Computed properties of IrRhGa8Al2 (I422)

This crystal was derived from IrGa4Al (I4/mcm) by replacing 50% of the Ir by Rh in an ordered pattern.

r2SCAN: meta-GGA DFT (our DFT code), gave the structure
HSE06: hybrid DFT (our DFT code), relaxed for itself
PET-OMat-S: machine-learned potential, relaxed for itself

Computing times, on virtual CPUs of a shared AMD EPYC server
Method | k-points | One run
r2SCAN (our DFT code) | 7×7×7 | 2 min on 1 CPU
SCAN (VASP) | 7×7×7 | not given
OFR2 (VASP) | 7×7×7 | not given
HSE06 (our DFT code) | 7×7×7 | 2.7 min on 12 CPUs
PET-OMat-S | n/a | under 1 s on 1 CPU
One run is the wall time to compute the 12-atom cell from scratch, at fixed geometry with those k-points, plus any analysis of its bands, orbitals and charges, which differs between methods.

HSE06 tends to make a metal's bands too wide and its moments too large, so a GGA is often nearer to measurement. The density of states is a broadened average over interpolated bands, and can be 20% or more from the value at the Fermi level itself.

data_IrRhGa8Al2
_symmetry_space_group_name_H-M 'I422'
_symmetry_Int_Tables_number 97
_cell_length_a 6.418
_cell_length_b 6.418
_cell_length_c 9.619
_cell_angle_alpha 90
_cell_angle_beta 90
_cell_angle_gamma 90
loop_
_atom_site_label
_atom_site_fract_x
_atom_site_fract_y
_atom_site_fract_z
Al1 0 0 0.2484
Ga1 0.1495 0.3501 0.1084
Rh1 0 0 0
Ir1 0 0 0.5

Property | r2SCAN | HSE06 | PET-OMat-S
Formation energy (eV/atom) | −0.358 | −0.435 | −0.350
Volume per atom (Å³) | 16.51 | 16.62 | 17.00
Bulk modulus (GPa) | 107 | 105 | 94
Density of states within 0.4 eV of E_F (states/eV per atom) | 0.34 | 0.29 | n/a
Shear modulus (GPa) | 33 | 38 | 45
Debye temperature from elasticity (K) | 274 | 293 | 320

It has no band gap in r2SCAN. It has none in HSE06 either.

At 0 K, PBEsol in our DFT code finds no imaginary vibration at the zone centre.